Relaxed structures: WTiMo2S8

In WTiMo2S8, every Ti atom was replaced by V, Sn or Hf. Each began in the structure of WTiMo2S8, and the atoms and the lattice relaxed within its symmetry.

WVMo2S8 (P-6m2), spin-polarized, relaxed in rev-vdW-DF2 (VASP):
{"group": "P-6m2", "cell": {"a": 3.167, "c": 24.428}, "sites": [["Mo", "2h", "1/3", "2/3", 0.2473], ["S", "2g", 0, 0, 0.1831], ["S", "2g", 0, 0, 0.3115], ["S", "2h", "1/3", "2/3", 0.0606], ["S", "2h", "1/3", "2/3", 0.4354], ["V", "1a", 0, 0, 0], ["W", "1b", 0, 0, 0.5]]}
